Relaxed structures: TaNb6Ru7

In TaNb6Ru7, one Nb atom in 12 (8-fold site) was replaced by Hf or W. All runs used one cell of 28 atoms, in which the atoms and the lattice relaxed.

TaNb6Ru7 (P-1), relaxed in r2SCAN:
{"group": "P-1", "cell": {"a": 4.389, "b": 5.456, "c": 9.543, "alpha": 94.57, "beta": 103.29, "gamma": 90.0}, "sites": [["Nb", "2i", 0.1544, 0.8589, 0.3087], ["Nb", "2i", 0.2793, 0.4016, 0.5587], ["Nb", "2i", 0.4278, 0.8164, 0.8557], ["Ru", "1a", 0, 0, 0], ["Ru", "2i", 0.1311, 0.3681, 0.2622], ["Ru", "2i", 0.2963, 0.9009, 0.5927], ["Ru", "2i", 0.4322, 0.3139, 0.8643], ["Ta", "1c", 0, 0.5, 0]]}

TaNb6Ru7 (P-1), relaxed in PBEsol:
{"group": "P-1", "cell": {"a": 4.356, "b": 5.427, "c": 9.476, "alpha": 94.45, "beta": 103.28, "gamma": 90.01}, "sites": [["Nb", "2i", 0.1538, 0.859, 0.3074], ["Nb", "2i", 0.2797, 0.4004, 0.5596], ["Nb", "2i", 0.4279, 0.8172, 0.8559], ["Ru", "1a", 0, 0, 0], ["Ru", "2i", 0.1317, 0.3675, 0.2633], ["Ru", "2i", 0.2957, 0.8992, 0.5914], ["Ru", "2i", 0.4318, 0.3146, 0.8635], ["Ta", "1c", 0, 0.5, 0]]}

TaNb6Ru7 (P-1), relaxed in HSE06:
{"group": "P-1", "cell": {"a": 4.368, "b": 5.426, "c": 9.517, "alpha": 94.74, "beta": 103.26, "gamma": 90.0}, "sites": [["Nb", "2i", 0.1554, 0.8589, 0.3108], ["Nb", "2i", 0.2787, 0.4028, 0.5576], ["Nb", "2i", 0.4276, 0.816, 0.8552], ["Ru", "1a", 0, 0, 0], ["Ru", "2i", 0.1307, 0.3683, 0.2615], ["Ru", "2i", 0.297, 0.9024, 0.594], ["Ru", "2i", 0.4324, 0.313, 0.8646], ["Ta", "1c", 0, 0.5, 0]]}

Hf substituting for Nb (8-fold site) in TaNb6Ru7 (P-1), 1 in 12, relaxed in r2SCAN:
28
Lattice="-0.779 4.4022 5.4001 0.779 4.4014 -5.3994 -9.2813 -2.2009 -0.5374" pbc="T T T"
Ru -6.335 2.174 -3.789
Nb -3.629 2.201 -3.467
Ta -8.889 2.202 -3.237
Nb -4.875 4.402 -2.476
Ru -7.781 0 -2.184
Ru -7.778 4.402 -2.13
Ru -2.153 4.398 -2.13
Nb -6.311 2.198 -1.122
Nb -1.195 2.201 -1.079
Nb -6.311 6.605 -1.122
Nb -1.193 6.603 -1.075
Ru -3.698 2.206 -0.757
Ru -3.697 6.597 -0.754
Ru -0.02 4.422 -0.004
Ru -0.018 8.784 -0.005
Ru -5.532 0 0.224
Ru -5.577 4.402 0.209
Hf -8.103 0 0.53
Nb -8.087 4.402 0.539
Nb -2.966 0 0.583
Nb -2.968 4.402 0.587
Ru -7.114 2.228 1.611
Ru -1.534 2.2 1.621
Ru -1.518 6.603 1.618
Nb -4.406 2.201 1.934
Ta -9.668 2.2 2.162
Nb -5.651 4.402 2.932
Ru -2.932 4.406 3.267

Hf substituting for Nb (8-fold site) in TaNb6Ru7 (P-1), 1 in 12, relaxed in PBEsol:
28
Lattice="-0.7703 4.3695 5.3749 0.7705 4.3692 -5.3746 -9.216 -2.1849 -0.5402" pbc="T T T"
Ru -6.283 2.159 -3.777
Nb -3.596 2.184 -3.461
Ta -8.827 2.185 -3.227
Nb -4.85 4.369 -2.46
Ru -7.722 0 -2.178
Ru -7.718 4.369 -2.126
Ru -2.149 4.366 -2.121
Nb -6.275 2.182 -1.12
Nb -1.188 2.185 -1.071
Nb -6.275 6.556 -1.121
Nb -1.186 6.554 -1.068
Ru -3.683 2.19 -0.765
Ru -3.681 6.548 -0.762
Ru -0.02 4.389 -0.005
Ru -0.018 8.719 -0.005
Ru -5.485 0 0.229
Ru -5.527 4.369 0.215
Hf -8.045 0 0.521
Nb -8.029 4.369 0.528
Nb -2.935 0 0.578
Nb -2.938 4.369 0.582
Ru -7.054 2.21 1.597
Ru -1.528 2.184 1.613
Ru -1.511 6.555 1.61
Nb -4.365 2.185 1.917
Ta -9.598 2.184 2.147
Nb -5.618 4.369 2.922
Ru -2.919 4.373 3.251

Hf substituting for Nb (8-fold site) in TaNb6Ru7 (P-1), 1 in 12, relaxed in HSE06:
28
Lattice="-0.7809 4.3823 5.3703 0.7807 4.381 -5.3693 -9.2627 -2.1906 -0.5287" pbc="T T T"
Ru -6.325 2.158 -3.763
Nb -3.629 2.192 -3.44
Ta -8.87 2.191 -3.211
Nb -4.854 4.381 -2.469
Ru -7.765 0 -2.167
Ru -7.767 4.382 -2.108
Ru -2.141 4.378 -2.114
Nb -6.279 2.19 -1.113
Nb -1.197 2.191 -1.073
Nb -6.28 6.574 -1.113
Nb -1.196 6.572 -1.07
Ru -3.683 2.196 -0.742
Ru -3.683 6.568 -0.739
Ru -0.022 4.404 -0.003
Ru -0.021 8.741 -0.004
Ru -5.524 0 0.215
Ru -5.574 4.382 0.202
Hf -8.085 0 0.533
Nb -8.07 4.382 0.543
Nb -2.975 0 0.582
Nb -2.979 4.382 0.586
Ru -7.106 2.224 1.606
Ru -1.532 2.191 1.613
Ru -1.513 6.573 1.61
Nb -4.408 2.189 1.932
Ta -9.651 2.191 2.158
Nb -5.631 4.382 2.909
Ru -2.923 4.385 3.252

W substituting for Nb (8-fold site) in TaNb6Ru7 (P-1), 1 in 12, relaxed in r2SCAN:
28
Lattice="-0.7559 4.3753 5.4009 0.7556 4.3753 -5.4009 -9.2636 -2.1874 -0.5749" pbc="T T T"
Ru -6.372 2.214 -3.849
Nb -3.636 2.189 -3.485
Ta 0.376 4.378 -2.708
Nb -4.871 4.374 -2.475
Ru -7.769 0 -2.183
Ru -7.771 4.376 -2.222
Ru -2.149 4.377 -2.136
Nb -6.3 2.185 -1.165
Nb -6.301 6.566 -1.164
Nb -1.189 2.188 -1.067
Nb -1.197 6.563 -1.071
Ru -3.699 2.183 -0.767
Ru -3.703 6.568 -0.77
Ru -9.246 -2.175 -0.577
Ru -9.246 2.175 -0.578
Ru -5.595 0 0.197
Ru -5.562 4.375 0.208
W -8.068 0 0.496
Nb -8.06 4.375 0.496
Nb -2.964 -0.001 0.593
Nb -2.971 4.376 0.591
Ru -7.128 2.162 1.553
Ru -1.48 2.188 1.619
Ru -1.487 6.563 1.622
Nb -4.395 2.187 1.914
Ta -0.38 4.373 2.693
Nb -5.628 4.376 2.919
Ru -2.902 4.373 3.266

W substituting for Nb (8-fold site) in TaNb6Ru7 (P-1), 1 in 12, relaxed in PBEsol:
28
Lattice="-0.7403 4.3414 5.3731 0.7401 4.3411 -5.3729 -9.2038 -2.1705 -0.5902" pbc="T T T"
Ru -6.326 2.195 -3.842
Nb -3.612 2.172 -3.474
Ta 0.368 4.345 -2.7
Nb -4.856 4.34 -2.456
Ru -7.722 0 -2.205
Ru -7.723 4.342 -2.235
Ru -2.15 4.343 -2.126
Nb -6.277 2.166 -1.172
Nb -6.278 6.517 -1.171
Nb -1.184 2.171 -1.061
Nb -1.192 6.512 -1.063
Ru -3.688 2.165 -0.775
Ru -3.692 6.518 -0.777
Ru -9.188 -2.16 -0.598
Ru -9.188 2.161 -0.598
Ru -5.533 0 0.209
Ru -5.507 4.341 0.216
W -8.007 0 0.46
Nb -7.998 4.341 0.464
Nb -2.927 -0.001 0.586
Nb -2.935 4.342 0.583
Ru -7.066 2.147 1.532
Ru -1.477 2.171 1.609
Ru -1.483 6.511 1.61
Nb -4.355 2.17 1.897
Ta -0.372 4.338 2.672
Nb -5.598 4.342 2.909
Ru -2.888 4.339 3.247
